Relaxed structures: MgY2SnS6

In MgY2SnS6, every Mg atom was replaced by Ca, Ni, Cu or Zn. Each began in the structure of MgY2SnS6, and the atoms and the lattice relaxed within its symmetry.

MgY2SnS6 (P-6m2), unstable to distortion according to a learned potential, relaxed in PBE (GPAW):
{"group": "P-6m2", "cell": {"a": 4.407, "c": 14.643}, "sites": [["Mg", "1f", "2/3", "1/3", 0.5], ["S", "1a", 0, 0, 0], ["S", "1b", 0, 0, 0.5], ["S", "2h", "1/3", "2/3", 0.1696], ["S", "2i", "2/3", "1/3", 0.3285], ["Sn", "1c", "1/3", "2/3", 0], ["Y", "2g", 0, 0, 0.2719]]}
